Ta2Mo3W (Cmmm)

This crystal was built from Ta5Nb (Cmmm) by replacing Nb by W, then replacing 60% of the Ta by Mo in an ordered pattern.

The geometry is from r2SCAN (our DFT code, 500 eV cutoff) under symmetry constraints. Values from the hybrid HSE06 (our DFT code), PBEsol (our DFT code) and the machine-learned potential PET-OMat-S follow a separate relaxation.

Computing times, on virtual CPUs of a shared Intel Xeon server
Method | k-points | One run
r2SCAN (our DFT code) | 9×9×12 | 2 min on 1 CPU
PBEsol (our DFT code) | 9×9×12 | 95 s on 1 CPU
r2SCAN+SOC (our DFT code) | 9×9×12 | 4.4 min on 2 CPUs
r2SCAN-L (VASP) | 9×9×12 | not given
HSE06 (our DFT code) | 7×7×10 | 2 min on 6 CPUs
PET-OMat-S | n/a | under 1 s on 1 CPU
PBEsol+DMFT (w2dynamics) | 10×8×8 | not given
One run is the wall time to compute the 6-atom cell from scratch, at fixed geometry with those k-points, plus any analysis of its bands, orbitals and charges, which differs between methods. DMFT's k-points and times are for primitive cells, which can have fewer atoms, and one run covers its bands and all the iterations of its loop.

HSE06 tends to make a metal's bands too wide and its moments too large, so a GGA is often nearer to measurement. The density of states is a broadened average over interpolated bands, and can be 20% or more from the value at the Fermi level itself.

The crystal is orthorhombic (Cmmm). Its primitive cell in extended XYZ format, in Å:
6
Lattice="2.2605 -6.7813 0 2.2605 6.7813 0 0 0 3.197" pbc="T T T"
W 2.261 0 1.599
Mo 0 0 0
Mo 2.261 -2.225 0
Mo 2.261 2.225 0
Ta 2.261 -4.524 1.599
Ta 2.261 4.524 1.599

Property | r2SCAN | HSE06 | PBEsol | PET-OMat-S
Formation energy (eV/atom) | −0.164 | −0.178 | −0.159 | −0.150
Volume per atom (Å³) | 16.34 | 16.19 | 16.04 | 16.54
Bulk modulus (GPa) | n/a | n/a | 265 | 241
Density of states within 0.4 eV of E_F (states/eV per atom) | 0.50 | 0.43 | 0.52 | n/a
Shear modulus (GPa) | n/a | n/a | 117 | 87
Debye temperature from elasticity (K) | n/a | n/a | 377 | 328

It has no band gap in r2SCAN. It has none in HSE06 either. Dynamical mean-field theory (PBEsol+DMFT in w2dynamics; U = 3.2 eV and J = 0.53 eV on Mo d) describes the paramagnet at 600 K. Such results depend on U and J. The paramagnet is a Fermi liquid. It has a mass enhancement of 1.1 and no large unscreened d moment.

At 0 K, r2SCAN finds no imaginary vibration at the zone centre. Its r2SCAN energy of mixing from Ta5W and Mo5W in the Cmmm structure is −152 meV/atom.